Computed properties of VPd4Si5 (P3m1)

VPd4Si5 was modelled from VPt4Si5 (P3m1; itself made from Pt2Si3 by substitution) by replacing Pt by Pd.

Structure relaxed by r2SCAN in our DFT code. Relaxed separately: the hybrid HSE06 (our DFT code), PBEsol (our DFT code) and the machine-learned potential MACE-MPA-0.

Computing times, on virtual CPUs of a shared AMD EPYC server
Method | k-points | One run
r2SCAN (our DFT code) | 10×10×3 | 76 s on 1 CPU
r2SCAN (VASP) | 10×10×3 | not given
PBEsol (our DFT code) | 10×10×3 | 44 s on 1 CPU
r2SCAN (our DFT code, second run) | 10×10×3 | 3 min on 1 CPU
HSE06 (our DFT code) | 10×10×3 | 82 s on 8 CPUs
MACE-MPA-0 | n/a | under 1 s on 1 CPU
One run is the wall time to compute the 10-atom cell from scratch, at fixed geometry with those k-points, plus any analysis of its bands, orbitals and charges, which differs between methods.

HSE06 tends to make a metal's bands too wide and its moments too large, so a GGA is often nearer to measurement. The density of states is a broadened average over interpolated bands, and can be 20% or more from the value at the Fermi level itself.

The crystal is trigonal, P3m1 (No. 156), with a = 3.896 Å, c = 12.145 Å. Its sites are Si 1c (2/3, 1/3, 0.0599), 1c (2/3, 1/3, 0.4420), 1b (1/3, 2/3, 0.9416), 1a (0, 0, 0.2558), 1a (0, 0, 0.7261); V 1b (1/3, 2/3, 0.5697); Pd 1b (1/3, 2/3, 0.3610), 1c (2/3, 1/3, 0.8604), 1c (2/3, 1/3, 0.6427), 1b (1/3, 2/3, 0.1409).

At 0 K, MACE-MPA-0 finds no imaginary vibration at the zone centre.

Method | Formation energy (eV/atom) | Volume per atom (Å³) | Bulk modulus (GPa) | Density of states at E_F (states/eV per atom)
r2SCAN | −0.200 | 15.97 | n/a | 0.45
HSE06 | −0.269 | 15.81 | n/a | 0.34
PBEsol | −0.284 | 15.72 | n/a | 0.49
MACE-MPA-0 | −0.252 | 16.01 | 131 | n/a

It has no band gap in r2SCAN. It has none in HSE06 either.